Relaxed structures: HfZr2Pt4Bi4

Shear strain was applied to HfZr2Pt4Bi4 between [100] and [001]. The strain is the decrease of the right angle between them, in hundredths of a radian. Indices refer to the conventional cell of the ordered crystal (I-42m). Only the atoms relaxed in the strained cells.

HfZr2Pt4Bi4 (I-42m), +1.12% shear strain between [100] and [001], relaxed in HSE06 (VASP):
{"group": "C2", "cell": {"a": 14.173, "b": 6.485, "c": 6.485, "beta": 116.59}, "sites": [["Bi", "2a", 0, 0.4993, 0], ["Bi", "2b", 0, 0.9973, 0.5], ["Bi", "4c", 0.2272, 0.4992, 0.7275], ["Hf", "2a", 0, 0.0018, 0], ["Pt", "4c", 0.1303, 0.2296, 0.36], ["Pt", "4c", 0.1306, 0.771, 0.9017], ["Zr", "4c", 0.25, 0.5009, 0.2503]]}

HfZr2Pt4Bi4 (I-42m), +1.12% shear strain between [100] and [001], relaxed in PBEsol (VASP):
{"group": "C2", "cell": {"a": 14.132, "b": 6.478, "c": 6.478, "beta": 116.64}, "sites": [["Bi", "2a", 0, 0.4993, 0], ["Bi", "2b", 0, 0.9972, 0.5], ["Bi", "4c", 0.2251, 0.4992, 0.7255], ["Hf", "2a", 0, 0.0018, 0], ["Pt", "4c", 0.1306, 0.2282, 0.3589], ["Pt", "4c", 0.131, 0.7725, 0.9035], ["Zr", "4c", 0.25, 0.501, 0.2503]]}

HfZr2Pt4Bi4 (I-42m), +1.12% shear strain between [100] and [001], relaxed in r2SCAN (VASP):
{"group": "C2", "cell": {"a": 14.22, "b": 6.521, "c": 6.521, "beta": 116.65}, "sites": [["Bi", "2a", 0, 0.4994, 0], ["Bi", "2b", 0, 0.9973, 0.5], ["Bi", "4c", 0.2251, 0.4992, 0.7255], ["Hf", "2a", 0, 0.0018, 0], ["Pt", "4c", 0.1308, 0.2276, 0.3584], ["Pt", "4c", 0.1311, 0.7731, 0.9043], ["Zr", "4c", 0.25, 0.5009, 0.2503]]}

HfZr2Pt4Bi4 (I-42m), +2.25% shear strain between [100] and [001], relaxed in HSE06 (VASP):
{"group": "C2", "cell": {"a": 14.108, "b": 6.485, "c": 6.486, "beta": 116.07}, "sites": [["Bi", "2a", 0, 0.4987, 0], ["Bi", "2b", 0, 0.9945, 0.5], ["Bi", "4c", 0.2272, 0.4985, 0.7279], ["Hf", "2a", 0, 0.0036, 0], ["Pt", "4c", 0.1301, 0.2299, 0.3602], ["Pt", "4c", 0.1308, 0.7713, 0.9023], ["Zr", "4c", 0.25, 0.5019, 0.2506]]}

HfZr2Pt4Bi4 (I-42m), +2.25% shear strain between [100] and [001], relaxed in PBEsol (VASP):
{"group": "C2", "cell": {"a": 14.067, "b": 6.478, "c": 6.478, "beta": 116.12}, "sites": [["Bi", "2a", 0, 0.4986, 0], ["Bi", "2b", 0, 0.9944, 0.5], ["Bi", "4c", 0.2251, 0.4984, 0.7259], ["Hf", "2a", 0, 0.0037, 0], ["Pt", "4c", 0.1304, 0.2285, 0.3591], ["Pt", "4c", 0.1311, 0.7728, 0.9041], ["Zr", "4c", 0.25, 0.5019, 0.2507]]}

HfZr2Pt4Bi4 (I-42m), +2.25% shear strain between [100] and [001], relaxed in r2SCAN (VASP):
{"group": "C2", "cell": {"a": 14.154, "b": 6.521, "c": 6.522, "beta": 116.14}, "sites": [["Bi", "2a", 0, 0.4987, 0], ["Bi", "2b", 0, 0.9946, 0.5], ["Bi", "4c", 0.2251, 0.4984, 0.7259], ["Hf", "2a", 0, 0.0036, 0], ["Pt", "4c", 0.1306, 0.2279, 0.3586], ["Pt", "4c", 0.1313, 0.7734, 0.9048], ["Zr", "4c", 0.25, 0.5018, 0.2507]]}

HfZr2Pt4Bi4 (I-42m), +3.38% shear strain between [100] and [001], relaxed in HSE06 (VASP):
{"group": "C2", "cell": {"a": 14.043, "b": 6.485, "c": 6.486, "beta": 115.56}, "sites": [["Bi", "2a", 0, 0.498, 0], ["Bi", "2b", 0, 0.9917, 0.5], ["Bi", "4c", 0.2272, 0.4977, 0.7284], ["Hf", "2a", 0, 0.0054, 0], ["Pt", "4c", 0.1299, 0.2303, 0.3604], ["Pt", "4c", 0.131, 0.7717, 0.9029], ["Zr", "4c", 0.25, 0.5028, 0.251]]}

HfZr2Pt4Bi4 (I-42m), +3.38% shear strain between [100] and [001], relaxed in PBEsol (VASP):
{"group": "C2", "cell": {"a": 14.003, "b": 6.478, "c": 6.479, "beta": 115.61}, "sites": [["Bi", "2a", 0, 0.9914, 0], ["Bi", "2b", 0, 0.498, 0.5], ["Bi", "4c", 0.2251, 0.4976, 0.2263], ["Hf", "2b", 0, 0.0056, 0.5], ["Pt", "4c", 0.1302, 0.2288, 0.8593], ["Pt", "4c", 0.1313, 0.7731, 0.4047], ["Zr", "4c", 0.25, 0.5029, 0.751]]}

HfZr2Pt4Bi4 (I-42m), +3.38% shear strain between [100] and [001], relaxed in r2SCAN (VASP):
{"group": "C2", "cell": {"a": 14.089, "b": 6.521, "c": 6.522, "beta": 115.62}, "sites": [["Bi", "2a", 0, 0.498, 0], ["Bi", "2b", 0, 0.9919, 0.5], ["Bi", "4c", 0.2251, 0.4976, 0.7263], ["Hf", "2a", 0, 0.0055, 0], ["Pt", "4c", 0.1304, 0.2282, 0.3588], ["Pt", "4c", 0.1315, 0.7737, 0.9053], ["Zr", "4c", 0.25, 0.5027, 0.251]]}
